Relaxed structures: SF6

In SF6, every S atom was replaced by Se or Te. Each began in the structure of SF6, and the atoms and the lattice relaxed within its symmetry.

SF6 (Im-3m), relaxed in HSE06+D3 (VASP) (doubtful: two programs disagree under rev-vdW-DF2):
{"group": "Im-3m", "cell": {"a": 5.768}, "sites": [["F", "12e", 0, 0, 0.271], ["S", "2a", 0, 0, 0]]}

SF6 (Im-3m), relaxed in rev-vdW-DF2 (Quantum ESPRESSO) (doubtful: two programs disagree under rev-vdW-DF2):
{"group": "Im-3m", "cell": {"a": 5.853}, "sites": [["F", "12e", 0, 0, 0.2735], ["S", "2a", 0, 0, 0]]}

SF6 (Im-3m), relaxed in r2SCAN+D3(BJ) (VASP) (doubtful: two programs disagree under rev-vdW-DF2):
{"group": "Im-3m", "cell": {"a": 5.69}, "sites": [["F", "12e", 0, 0, 0.2772], ["S", "2a", 0, 0, 0]]}

SeF6 (Im-3m), relaxed in HSE06+D3 (VASP) (doubtful: two programs disagree under rev-vdW-DF2):
{"group": "Im-3m", "cell": {"a": 6.041}, "sites": [["F", "12e", 0, 0, 0.281], ["Se", "2a", 0, 0, 0]]}

SeF6 (Im-3m), relaxed in rev-vdW-DF2 (Quantum ESPRESSO) (doubtful: two programs disagree under rev-vdW-DF2):
{"group": "Im-3m", "cell": {"a": 6.1}, "sites": [["F", "12e", 0, 0, 0.2841], ["Se", "2a", 0, 0, 0]]}

SeF6 (Im-3m), relaxed in r2SCAN+D3(BJ) (VASP) (doubtful: two programs disagree under rev-vdW-DF2):
{"group": "Im-3m", "cell": {"a": 5.942}, "sites": [["F", "12e", 0, 0, 0.2876], ["Se", "2a", 0, 0, 0]]}

TeF6 (Im-3m), unstable to distortion according to a learned potential, relaxed in HSE06+D3 (VASP) (doubtful: two programs disagree under rev-vdW-DF2):
{"group": "Im-3m", "cell": {"a": 6.347}, "sites": [["F", "12e", 0, 0, 0.2879], ["Te", "2a", 0, 0, 0]]}

TeF6 (Im-3m), unstable to distortion according to a learned potential, relaxed in rev-vdW-DF2 (Quantum ESPRESSO) (doubtful: two programs disagree under rev-vdW-DF2):
{"group": "Im-3m", "cell": {"a": 6.483}, "sites": [["F", "12e", 0, 0, 0.2961], ["Te", "2a", 0, 0, 0]]}

TeF6 (Im-3m), unstable to distortion according to a learned potential, relaxed in r2SCAN+D3(BJ) (VASP) (doubtful: two programs disagree under rev-vdW-DF2):
{"group": "Im-3m", "cell": {"a": 6.234}, "sites": [["F", "12e", 0, 0, 0.2943], ["Te", "2a", 0, 0, 0]]}
